Relaxed structures: HfZr3O8

One point defect at a time was put into HfZr3O8: Zr vacancy (site 1 of 2); Zr vacancy (site 2 of 2). The perfect cell has 24 atoms. Its lattice was held, and the atoms relaxed.

A neutral Zr vacancy (site 1 of 2) in HfZr3O8 (Amm2), 24-atom cell, spin-polarized, relaxed in PBEsol (VASP):
{"group": "Imm2", "cell": {"a": 7.154, "b": 7.157, "c": 10.331}, "sites": [["Hf", "2a", 0, 0, 0.4988], ["Hf", "2b", 0, 0.5, 0.497], ["O", "4c", 0.2191, 0.5, 0.359], ["O", "4c", 0.2284, 0.5, 0.8687], ["O", "4c", 0.2287, 0, 0.6153], ["O", "4c", 0.2451, 0.5, 0.625], ["O", "4d", 0, 0.2304, 0.3856], ["O", "4d", 0, 0.2461, 0.8751], ["O", "4d", 0, 0.2667, 0.6313], ["O", "4d", 0, 0.2803, 0.1421], ["Zr", "2b", 0, 0.5, 0.008], ["Zr", "8e", 0.2494, 0.2493, 0.2479]]}
